Crystal record: TiPtS2Se2 (P-3m1)

This crystal was built from SnPtS2Se2 (P-3m1; itself made from PtSe2 by substitution) by replacing Sn by Ti.

We optimised the atoms and lattice with plane-wave PBE+D3(BJ) in VASP, keeping the symmetry. We then ran LAK (VASP) on the result.

Computing times, on virtual CPUs of a shared server
Method | k-points | One run
PBE+D3(BJ) (VASP) | 12×12×4 | 4.3 min on 1 CPU
LAK (VASP) | 12×12×4 | 15 min on 1 CPU
One run is the wall time to compute the 6-atom cell from scratch, at fixed geometry with those k-points, plus any analysis of its bands, orbitals and charges, which differs between methods.

The density of states is a broadened average over interpolated bands, and can be 20% or more from the value at the Fermi level itself. The formation energy's elemental references include the S8 molecule.

Trigonal, P-3m1 (No. 164), with a = 3.533 Å, c = 10.637 Å
S 2d (1/3, 2/3, 0.1160)
Se 2d (2/3, 1/3, 0.3559)
Ti 1b (0, 0, 1/2)
Pt 1a (0, 0, 0)

Property | Method and value
Formation energy (eV/atom) | PBE+D3(BJ) gives −0.787
Volume per atom (Å³) | PBE+D3(BJ) gives 19.16
Density of states at E_F (states/eV per atom) | PBE+D3(BJ) gives 0.23, LAK gives 0.13

It has no band gap in PBE+D3(BJ), and the states at the Fermi level are mainly Ti d and Se p.